Relaxed structures from a DFT study of 2H-MoTe2 (P63/mmc) with Re on 4.17% of the Mo sites (5.4×10²⁰ cm⁻³); bulk layered crystal, periodic array of neutral dopants, at the undoped r2SCAN+rVV10 lattice

They can include metastable forms, forms that only their symmetry keeps from distorting, and reference structures, such as a clean host or a free molecule. Many lattices were held, and may come from another functional.

A doped cell (23 Mo, 1 Re and 48 Te atoms, net moment 0.4 μB), relaxed in r2SCAN+rVV10 on the undoped crystal's lattice:
72
Lattice="0 12.2706 0 -10.6266 6.1353 0 0 0 14.1809" pbc="T T T"
Te -3.552 4.096 1.74
Te -5.314 7.159 1.746
Te -1.772 7.157 1.746
Te -7.074 10.231 1.74
Te -3.541 10.225 1.746
Te 0 10.214 1.74
Te -8.854 13.292 1.746
Te -5.313 13.295 1.746
Te -7.086 16.36 1.746
Te -1.759 1.029 1.777
Te 0 4.076 1.777
Te -8.867 7.165 1.777
Re 0 2.045 3.545
Mo -3.555 2.061 3.545
Mo -5.318 5.115 3.545
Mo -1.791 5.115 3.545
Mo -7.072 8.196 3.545
Mo -3.542 8.18 3.545
Mo 0 8.175 3.545
Mo -1.763 11.229 3.545
Mo -8.836 11.251 3.545
Mo -5.309 11.251 3.545
Mo -7.084 14.316 3.545
Mo -8.863 17.365 3.545
Te -1.759 1.029 5.314
Te 0 4.076 5.314
Te -8.867 7.165 5.314
Te -5.314 7.159 5.345
Te -1.772 7.157 5.345
Te -3.541 10.225 5.345
Te -8.854 13.292 5.345
Te -5.313 13.295 5.345
Te -7.086 16.36 5.345
Te -3.552 4.096 5.351
Te -7.074 10.231 5.351
Te 0 10.214 5.351
Te -3.541 2.045 8.838
Te 0 2.045 8.837
Te -8.856 5.114 8.838
Te -5.314 5.113 8.839
Te -1.77 5.112 8.838
Te -7.086 8.18 8.838
Te -3.542 8.18 8.839
Te 0 8.18 8.839
Te -8.856 11.247 8.838
Te -5.313 11.248 8.839
Te -1.771 11.249 8.838
Te -7.084 14.316 8.839
Mo -1.769 1.024 10.636
Mo -7.085 4.091 10.636
Mo -3.542 4.09 10.636
Mo 0 4.088 10.636
Mo -8.858 7.159 10.636
Mo -5.314 7.158 10.636
Mo -1.771 7.157 10.636
Mo -7.085 10.225 10.636
Mo -3.542 10.226 10.636
Mo 0 10.226 10.636
Mo -8.856 13.293 10.636
Mo -5.313 13.293 10.636
Te -3.541 2.045 12.433
Te 0 2.045 12.434
Te -8.856 5.114 12.433
Te -5.314 5.113 12.432
Te -1.77 5.112 12.433
Te -7.086 8.18 12.433
Te -3.542 8.18 12.432
Te 0 8.18 12.432
Te -8.856 11.247 12.433
Te -5.313 11.248 12.432
Te -1.771 11.249 12.433
Te -7.084 14.316 12.432

A doped cell (23 Mo, 1 Re and 48 Te atoms, net moment 1 μB), relaxed in r2SCAN+rVV10 on the undoped crystal's lattice:
72
Lattice="0 12.2706 0 -10.6266 6.1353 0 0 0 14.1809" pbc="T T T"
Te -7.06 4.082 1.73
Te -5.332 7.161 1.734
Te -3.553 10.217 1.73
Te -10.618 10.292 1.7
Te -5.281 13.295 1.733
Te -10.62 16.343 1.723
Te -1.703 1.024 1.824
Te -3.534 4.102 1.751
Te -8.909 7.16 1.824
Te -1.78 7.174 1.758
Te -7.078 10.238 1.754
Te -8.833 13.309 1.758
Mo -3.542 2.059 3.543
Mo -5.318 5.129 3.543
Mo -1.742 5.119 3.542
Mo -7.07 8.194 3.545
Mo -3.577 8.185 3.544
Re -10.618 8.38 3.544
Mo -1.77 11.152 3.545
Mo -8.871 11.255 3.544
Mo -5.294 11.264 3.544
Mo -10.62 14.327 3.544
Mo -7.035 14.32 3.543
Mo -8.843 17.288 3.544
Te -1.703 1.025 5.263
Te -3.534 4.102 5.334
Te -8.909 7.16 5.265
Te -1.78 7.173 5.329
Te -7.078 10.238 5.336
Te -8.832 13.309 5.33
Te -7.059 4.082 5.357
Te -5.331 7.16 5.354
Te -3.553 10.217 5.359
Te -10.62 10.292 5.386
Te -5.281 13.296 5.354
Te -10.619 16.343 5.365
Te 0 2.043 8.836
Te -5.313 5.109 8.839
Te -1.772 5.11 8.838
Te -7.088 8.177 8.835
Te -3.544 8.177 8.838
Te 0 8.176 8.837
Te -8.854 11.246 8.839
Te -5.314 11.245 8.839
Te -1.771 11.246 8.838
Te -7.083 14.312 8.838
Te -3.539 14.312 8.835
Te -8.856 17.381 8.838
Mo -1.77 1.021 10.634
Mo -3.542 4.085 10.634
Mo 0 4.087 10.634
Mo -8.857 7.156 10.634
Mo -5.317 7.155 10.634
Mo -1.772 7.155 10.634
Mo -7.085 10.22 10.634
Mo -3.542 10.223 10.634
Mo 0 10.221 10.634
Mo -8.855 13.291 10.634
Mo -5.31 13.291 10.634
Mo -7.085 16.358 10.634
Te 0 2.043 12.432
Te -5.313 5.109 12.429
Te -1.772 5.11 12.43
Te -7.088 8.176 12.433
Te -3.544 8.177 12.43
Te 0 8.176 12.431
Te -8.854 11.246 12.43
Te -5.314 11.245 12.43
Te -1.771 11.246 12.431
Te -7.083 14.312 12.43
Te -3.539 14.312 12.434
Te -8.856 17.381 12.431
